Relaxed structures: KBaSb

Films of KBaSb were cut with (10-10) or (11-20) faces. Each has the bulk's composition, and bare surfaces. Indices refer to the conventional cell of the ordered crystal (P63/mmc). The in-plane lattice was held at the bulk's, and all atoms relaxed.

KBaSb (P63/mmc), relaxed in AM05 (SIESTA):
{"group": "P6_3/mmc", "cell": {"a": 6.003, "c": 7.347}, "sites": [["Ba", "2c", "1/3", "2/3", 0.25], ["K", "2a", 0, 0, 0], ["Sb", "2d", "1/3", "2/3", 0.75]]}

The (10-10) surface of KBaSb (P63/mmc), 10.3 Å film, relaxed in r2SCAN (VASP):
12
Lattice="6.0311 0 0 0 7.449 0 0 0 21.5945" pbc="T T F"
Ba 0 1.862 6.4
Sb 0 5.587 6.658
K 3.016 3.935 8.148
K 3.016 7.239 8.148
Sb 0 1.862 9.772
Ba 0 5.587 10.062
Ba 3.016 1.862 11.532
Sb 3.016 5.587 11.822
K 0 0.21 13.447
K 0 3.514 13.447
Sb 3.016 1.862 14.936
Ba 3.016 5.587 15.194

The (10-10) surface of KBaSb (P63/mmc), 10.3 Å film, relaxed in PBEsol (VASP):
12
Lattice="5.9542 0 0 0 7.3084 0 0 0 21.5945" pbc="T T F"
Ba 0 1.827 6.428
Sb 0 5.481 6.716
K 2.977 3.833 8.153
K 2.977 7.129 8.153
Sb 0 1.827 9.77
Ba 0 5.481 10.074
Ba 2.977 1.827 11.52
Sb 2.977 5.481 11.825
K 0 0.179 13.442
K 0 3.475 13.442
Sb 2.977 1.827 14.878
Ba 2.977 5.481 15.166

The (10-10) surface of KBaSb (P63/mmc), 10.3 Å film, relaxed in AM05 (SIESTA):
12
Lattice="6.003 0 0 0 7.3479 0 0 0 21.5945" pbc="T T F"
Ba 0 1.837 6.474
Sb 0 5.511 6.668
K 3.002 3.859 8.16
K 3.002 7.162 8.16
Sb 0 1.837 9.804
Ba 0 5.511 10.047
Ba 3.002 1.837 11.548
Sb 3.002 5.511 11.791
K 0 0.186 13.434
K 0 3.488 13.434
Sb 3.002 1.837 14.926
Ba 3.002 5.511 15.121

The (11-20) surface of KBaSb (P63/mmc), 8.9 Å film, relaxed in r2SCAN (VASP):
18
Lattice="7.449 0 0 0 10.4462 0 0 0 18.9545" pbc="T T F"
Ba 5.587 1.445 6.285
Ba 1.862 9.001 6.285
Sb 1.862 1.915 6.445
Sb 5.587 8.531 6.445
K 0 5.223 6.671
K 3.725 5.223 6.671
K 0 0 9.477
K 3.725 0 9.477
Sb 5.587 3.371 9.477
Ba 1.862 3.491 9.477
Ba 5.587 6.955 9.477
Sb 1.862 7.075 9.477
K 0 5.223 12.284
K 3.725 5.223 12.284
Sb 1.862 1.915 12.51
Sb 5.587 8.531 12.51
Ba 5.587 1.445 12.669
Ba 1.862 9.001 12.669

The (11-20) surface of KBaSb (P63/mmc), 8.9 Å film, relaxed in PBEsol (VASP):
18
Lattice="7.3084 0 0 0 10.313 0 0 0 18.9545" pbc="T T F"
Ba 5.481 1.441 6.336
Ba 1.827 8.872 6.336
Sb 1.827 1.876 6.498
Sb 5.481 8.437 6.498
K 0 5.157 6.691
K 3.654 5.157 6.691
K 0 0 9.477
K 3.654 0 9.477
Sb 5.481 3.335 9.477
Ba 1.827 3.453 9.477
Ba 5.481 6.86 9.477
Sb 1.827 6.978 9.477
K 0 5.157 12.264
K 3.654 5.157 12.264
Sb 1.827 1.876 12.457
Sb 5.481 8.437 12.457
Ba 5.481 1.441 12.619
Ba 1.827 8.872 12.619

The (11-20) surface of KBaSb (P63/mmc), 8.9 Å film, relaxed in AM05 (SIESTA):
18
Lattice="7.3479 0 0 0 10.3975 0 0 0 18.9545" pbc="T T F"
Ba 5.511 1.446 6.339
Ba 1.837 8.952 6.339
Sb 1.837 1.889 6.461
Sb 5.511 8.508 6.461
K 0 5.199 6.695
K 3.674 5.199 6.695
K 0 0 9.477
K 3.674 0 9.477
Sb 5.511 3.373 9.477
Ba 1.837 3.454 9.477
Ba 5.511 6.943 9.477
Sb 1.837 7.025 9.477
K 0 5.199 12.259
K 3.674 5.199 12.259
Sb 1.837 1.889 12.493
Sb 5.511 8.508 12.493
Ba 5.511 1.446 12.615
Ba 1.837 8.952 12.615
